Relaxed structures: GaAlS3

In GaAlS3, a fraction x of the Al atoms was replaced by In. Every composition used one cell of 10 atoms with 2 of these sites, and the atoms and the lattice relaxed.

GaInS3 (R-3), relaxed in PBEsol:
{"group": "R-3", "cell": {"a": 6.335, "c": 17.177}, "sites": [["Ga", "6c", 0, 0, 0.1513], ["In", "6c", 0, 0, 0.3602], ["S", "18f", 0.0193, 0.7112, 0.7534]]}
